Relaxed structures: Ti5WCo4

Films of Ti5WCo4 with (110) faces were cut to different thicknesses. Each has the bulk's composition, and bare surfaces. The in-plane lattice was held at the bulk's, and all atoms relaxed.

The (110) surface of Ti5WCo4 (P4/mmm), 4.3 Å film, relaxed in r2SCAN:
20
Lattice="14.7155 0 0 0 4.2845 0 0 0 15.1295" pbc="T T F"
Ti 5.602 2.142 6.359
Ti 9.113 2.142 6.359
Ti 0 2.142 6.495
Ti 2.84 2.142 6.48
Ti 11.876 2.142 6.48
Co 1.435 0 6.772
Co 4.302 0 6.787
Co 10.413 0 6.787
Co 13.281 0 6.772
W 7.358 0 6.875
Co 4.302 2.142 8.343
W 7.358 2.142 8.254
Co 10.413 2.142 8.343
Co 1.435 2.142 8.357
Co 13.281 2.142 8.357
Ti 0 0 8.634
Ti 2.84 0 8.649
Ti 11.876 0 8.649
Ti 5.602 0 8.77
Ti 9.113 0 8.77

The (110) surface of Ti5WCo4 (P4/mmm), 4.3 Å film, relaxed in PBEsol:
20
Lattice="14.5996 0 0 0 4.2592 0 0 0 15.1295" pbc="T T F"
Ti 5.584 2.13 6.356
Ti 9.016 2.13 6.356
Ti 0 2.13 6.5
Ti 2.825 2.13 6.489
Ti 11.775 2.13 6.489
Co 1.427 0 6.776
Co 4.291 0 6.791
Co 10.309 0 6.791
Co 13.173 0 6.776
W 7.3 0 6.863
Co 4.291 2.13 8.339
W 7.3 2.13 8.266
Co 10.309 2.13 8.339
Co 1.427 2.13 8.353
Co 13.173 2.13 8.353
Ti 0 0 8.63
Ti 2.825 0 8.64
Ti 11.775 0 8.64
Ti 5.584 0 8.773
Ti 9.016 0 8.773

The (110) surface of Ti5WCo4 (P4/mmm), 4.3 Å film, relaxed in r2SCAN+rVV10:
20
Lattice="14.6725 0 0 0 4.273 0 0 0 15.1295" pbc="T T F"
Ti 5.59 2.136 6.352
Ti 9.083 2.136 6.352
Ti 0 2.136 6.492
Ti 2.834 2.136 6.476
Ti 11.839 2.136 6.476
Co 1.431 0 6.773
Co 4.294 0 6.787
Co 10.379 0 6.787
Co 13.242 0 6.773
W 7.336 0 6.873
Co 4.294 2.136 8.342
W 7.336 2.136 8.257
Co 10.379 2.136 8.342
Co 1.431 2.136 8.357
Co 13.242 2.136 8.357
Ti 0 0 8.638
Ti 2.834 0 8.653
Ti 11.839 0 8.653
Ti 5.59 0 8.778
Ti 9.083 0 8.778

The (110) surface of Ti5WCo4 (P4/mmm), 6.4 Å film, relaxed in r2SCAN:
30
Lattice="14.7155 0 0 0 4.2845 0 0 0 17.2589" pbc="T T F"
W 7.358 0 6.409
Ti 0 2.142 6.496
Ti 2.893 2.142 6.49
Ti 5.782 2.142 6.471
Ti 8.933 2.142 6.471
Ti 11.823 2.142 6.49
Co 1.438 0 6.749
Co 4.312 0 6.723
Co 10.404 0 6.723
Co 13.277 0 6.749
Ti 0 0 8.629
Ti 2.884 0 8.629
Ti 5.8 0 8.629
Ti 8.916 0 8.629
Ti 11.831 0 8.629
Co 1.415 2.142 8.629
Co 4.241 2.142 8.629
W 7.358 2.142 8.629
Co 10.475 2.142 8.629
Co 13.3 2.142 8.629
Co 1.438 0 10.51
Co 4.312 0 10.535
Co 10.404 0 10.535
Co 13.277 0 10.51
Ti 0 2.142 10.763
Ti 2.893 2.142 10.769
Ti 5.782 2.142 10.788
Ti 8.933 2.142 10.788
Ti 11.823 2.142 10.769
W 7.358 0 10.85

The (110) surface of Ti5WCo4 (P4/mmm), 6.4 Å film, relaxed in PBEsol:
30
Lattice="14.5996 0 0 0 4.2592 0 0 0 17.2589" pbc="T T F"
W 7.3 0 6.449
Ti 0 2.13 6.515
Ti 2.873 2.13 6.511
Ti 5.744 2.13 6.478
Ti 8.855 2.13 6.478
Ti 11.726 2.13 6.511
Co 4.28 0 6.726
Co 10.32 0 6.726
Co 1.43 0 6.751
Co 13.17 0 6.751
Ti 0 0 8.629
Ti 2.859 0 8.629
Ti 5.744 0 8.629
Ti 8.855 0 8.629
Ti 11.741 0 8.629
Co 1.405 2.13 8.629
Co 4.209 2.13 8.629
W 7.3 2.13 8.629
Co 10.391 2.13 8.629
Co 13.195 2.13 8.629
Co 1.43 0 10.508
Co 4.28 0 10.533
Co 10.32 0 10.533
Co 13.17 0 10.508
Ti 0 2.13 10.744
Ti 2.873 2.13 10.748
Ti 11.726 2.13 10.748
W 7.3 0 10.81
Ti 5.744 2.13 10.781
Ti 8.855 2.13 10.781

The (110) surface of Ti5WCo4 (P4/mmm), 6.4 Å film, relaxed in r2SCAN+rVV10:
30
Lattice="14.6725 0 0 0 4.273 0 0 0 17.2589" pbc="T T F"
W 7.336 0 6.412
Ti 0 2.136 6.495
Ti 2.885 2.136 6.488
Ti 5.764 2.136 6.471
Ti 8.908 2.136 6.471
Ti 11.788 2.136 6.488
Co 4.301 0 6.726
Co 10.372 0 6.726
Co 1.434 0 6.751
Co 13.238 0 6.751
Ti 0 0 8.629
Ti 2.876 0 8.629
Ti 5.782 0 8.629
Ti 8.891 0 8.629
Ti 11.797 0 8.629
Co 1.412 2.136 8.629
Co 4.23 2.136 8.629
W 7.336 2.136 8.629
Co 10.442 2.136 8.629
Co 13.261 2.136 8.629
Co 1.434 0 10.508
Co 4.301 0 10.533
Co 10.372 0 10.533
Co 13.238 0 10.508
W 7.336 0 10.847
Ti 0 2.136 10.764
Ti 2.885 2.136 10.771
Ti 5.764 2.136 10.788
Ti 8.908 2.136 10.788
Ti 11.788 2.136 10.771

The (110) surface of Ti5WCo4 (P4/mmm), 8.5 Å film, relaxed in r2SCAN:
40
Lattice="14.7155 0 0 0 4.2845 0 0 0 19.3883" pbc="T T F"
W 7.358 0 6.392
Ti 5.776 2.142 6.436
Ti 8.939 2.142 6.436
Ti 0 2.142 6.51
Ti 2.885 2.142 6.498
Ti 11.831 2.142 6.498
Co 4.279 0 6.737
Co 10.436 0 6.737
Co 1.43 0 6.795
Co 13.286 0 6.795
Ti 0 0 8.638
Ti 2.902 0 8.637
Ti 5.804 0 8.582
Ti 8.911 0 8.582
Ti 11.813 0 8.637
Co 1.424 2.142 8.611
Co 4.255 2.142 8.585
W 7.358 2.142 8.581
Co 10.46 2.142 8.585
Co 13.291 2.142 8.611
Co 1.424 0 10.777
Co 4.255 0 10.804
W 7.358 0 10.807
Co 10.46 0 10.804
Co 13.291 0 10.777
Ti 0 2.142 10.75
Ti 2.902 2.142 10.751
Ti 5.804 2.142 10.806
Ti 8.911 2.142 10.806
Ti 11.813 2.142 10.751
Co 1.43 2.142 12.593
Co 13.286 2.142 12.593
Co 4.279 2.142 12.652
Co 10.436 2.142 12.652
Ti 0 0 12.878
Ti 2.885 0 12.89
Ti 11.831 0 12.89
Ti 5.776 0 12.952
Ti 8.939 0 12.952
W 7.358 2.142 12.996

The (110) surface of Ti5WCo4 (P4/mmm), 8.5 Å film, relaxed in PBEsol:
40
Lattice="14.5996 0 0 0 4.2592 0 0 0 19.3883" pbc="T T F"
W 7.3 0 6.441
Ti 5.737 2.13 6.45
Ti 8.862 2.13 6.45
Ti 0 2.13 6.534
Ti 2.865 2.13 6.525
Ti 11.735 2.13 6.525
Co 4.249 0 6.742
Co 10.35 0 6.742
Co 1.42 0 6.802
Co 13.18 0 6.802
Ti 2.879 0 8.649
Ti 5.752 0 8.595
Ti 8.848 0 8.595
Ti 11.721 0 8.649
Co 1.417 2.13 8.6
Co 4.229 2.13 8.581
W 7.3 2.13 8.59
Co 10.37 2.13 8.581
Co 13.182 2.13 8.6
Ti 0 0 8.651
Ti 0 2.13 10.737
Ti 2.879 2.13 10.74
Ti 11.721 2.13 10.74
Co 1.417 0 10.789
Co 4.229 0 10.808
W 7.3 0 10.798
Co 10.37 0 10.808
Co 13.182 0 10.789
Ti 5.752 2.13 10.794
Ti 8.848 2.13 10.794
Co 1.42 2.13 12.586
Co 4.249 2.13 12.646
Co 10.35 2.13 12.646
Co 13.18 2.13 12.586
Ti 0 0 12.854
Ti 2.865 0 12.864
Ti 5.737 0 12.939
Ti 8.862 0 12.939
Ti 11.735 0 12.864
W 7.3 2.13 12.947

The (110) surface of Ti5WCo4 (P4/mmm), 8.5 Å film, relaxed in r2SCAN+rVV10:
40
Lattice="14.6725 0 0 0 4.273 0 0 0 19.3883" pbc="T T F"
W 7.336 0 6.398
Ti 5.758 2.136 6.438
Ti 8.915 2.136 6.438
Ti 0 2.136 6.509
Ti 2.876 2.136 6.498
Ti 11.797 2.136 6.498
Co 4.269 0 6.742
Co 10.403 0 6.742
Co 1.426 0 6.799
Co 13.247 0 6.799
Ti 0 0 8.642
Ti 2.893 0 8.641
Ti 5.786 0 8.588
Ti 8.887 0 8.588
Ti 11.779 0 8.641
Co 1.421 2.136 8.614
Co 4.245 2.136 8.59
W 7.336 2.136 8.583
Co 10.427 2.136 8.59
Co 13.252 2.136 8.614
Ti 0 2.136 10.746
Ti 2.893 2.136 10.747
Ti 11.779 2.136 10.747
Co 1.421 0 10.775
Co 4.245 0 10.798
W 7.336 0 10.806
Co 10.427 0 10.798
Co 13.252 0 10.775
Ti 5.786 2.136 10.801
Ti 8.887 2.136 10.801
Co 1.426 2.136 12.589
Co 4.269 2.136 12.646
Co 10.403 2.136 12.646
Co 13.247 2.136 12.589
Ti 0 0 12.879
Ti 2.876 0 12.89
Ti 11.797 0 12.89
Ti 5.758 0 12.951
Ti 8.915 0 12.951
W 7.336 2.136 12.991
